Crystal record: PrNi3Ga9 (R32)

The starting structure is that of GdNi3Al9 (R32), with Gd replaced by Pr, and Al replaced by Ga.

Method
VASP relaxed the atoms and the lattice in PBE, with PBE PAW potentials (Ni_pv, Ga_d, Pr_3), a 520 eV cutoff, Gaussian smearing of 0.1 eV and 4×4×4 k-points along the computed cell's own vectors. The spins are collinear and spin–orbit coupling is left out, so no moment has an orbital part. An atom's moment is the part within a sphere round it, so the atoms' moments needn't add up to the cell's.

Computing times, on virtual CPUs of a shared server
Method | k-points | Work | Runs | Total CPU time
PBE (VASP) | 4×4×4 | 1 cell of 26 atoms, relaxed | 5 | 7.4 h
A total includes any relaxation, mostly from another method's geometry, and further runs for band edges, spin states, other properties or references, whose cells and meshes can differ.

The 4f electrons of Pr are frozen in the core, as in Pr³⁺, so no computed moment includes theirs. By Hund's rules the free ion has 3.2 μB, from spin and orbit together, and a crystal's field can lower that. The PBE formation energy is against the pure elements, each relaxed by the same method, and has no fitted corrections. In a test on known compounds, such values lay typically 0.05 eV per atom from measured enthalpies, and over 0.18 in one case of ten. It doesn't show whether the crystal is stable against other compounds.

Structure
The crystal is trigonal (R32). Its 26-atom cell in JSON:
{"lattice_angstrom": [[3.6779, 6.3704, 0.0], [-3.6779, 6.3704, 0.0], [0.0, -4.2469, 9.2787]], "species": ["Ni", "Ni", "Ni", "Ni", "Ni", "Ni", "Ga", "Ga", "Ga", "Ga", "Ga", "Ga", "Ga", "Ga", "Ga", "Ga", "Ga", "Ga", "Ga", "Ga", "Ga", "Ga", "Ga", "Ga", "Pr", "Pr"], "fractional": [[0.2437, 0.9218, 0.7482], [0.9218, 0.5826, 0.7482], [0.7563, 0.4174, 0.2518], [0.0782, 0.7563, 0.2518], [0.4174, 0.0782, 0.2518], [0.5826, 0.2437, 0.7482], [0.0499, 0.0499, 0.1497], [0.7058, 0.5, 0.5], [0.6667, 0.3333, 0.0], [0.1044, 0.4315, 0.2949], [0.4315, 0.759, 0.2949], [0.3845, 0.3845, 0.1534], [0.3333, 0.0, 0.0], [0.6155, 0.6155, 0.8466], [0.241, 0.5685, 0.7051], [0.5685, 0.8956, 0.7051], [0.5, 0.2942, 0.5], [0.759, 0.1044, 0.2949], [0.9501, 0.9501, 0.8503], [0.2942, 0.7058, 0.5], [0.0, 0.6667, 0.0], [0.7159, 0.7159, 0.1477], [0.2841, 0.2841, 0.8523], [0.8956, 0.241, 0.7051], [0.167, 0.167, 0.5009], [0.833, 0.833, 0.4991]]}

Spin moments in μB, without the 4f electrons of Pr, in the same order of atoms:
PBE: 0.00 0.00 0.00 0.00 0.00 0.00 0.00 0.00 0.00 0.00 0.00 0.00 0.00 0.00 0.00 0.00 0.00 0.00 0.00 0.00 0.00 0.00 0.00 0.00 0.00 0.00

Results
Property | Method and value
Net spin moment of the 26-atom cell, without the 4f electrons of Pr | PBE gives 0.00 μB
Formation energy | PBE gives −0.434 eV/atom
Volume | PBE gives 16.72 Å³ per atom

In PBE the state given has no atom with a moment of 0.1 μB or more, and no gap or one of under 0.1 eV. Its spins started with sizes of 1.5 μB on Ni. The crystal was first relaxed from a start with parallel spins, and two other patterns of signs were then tried at that geometry. Both ended with much the same moments as the first. An order that wasn't tried may lie lower. The relaxation kept the symmetry of the atoms and their starting spins. Any distortions of under 0.02 Å were then averaged out.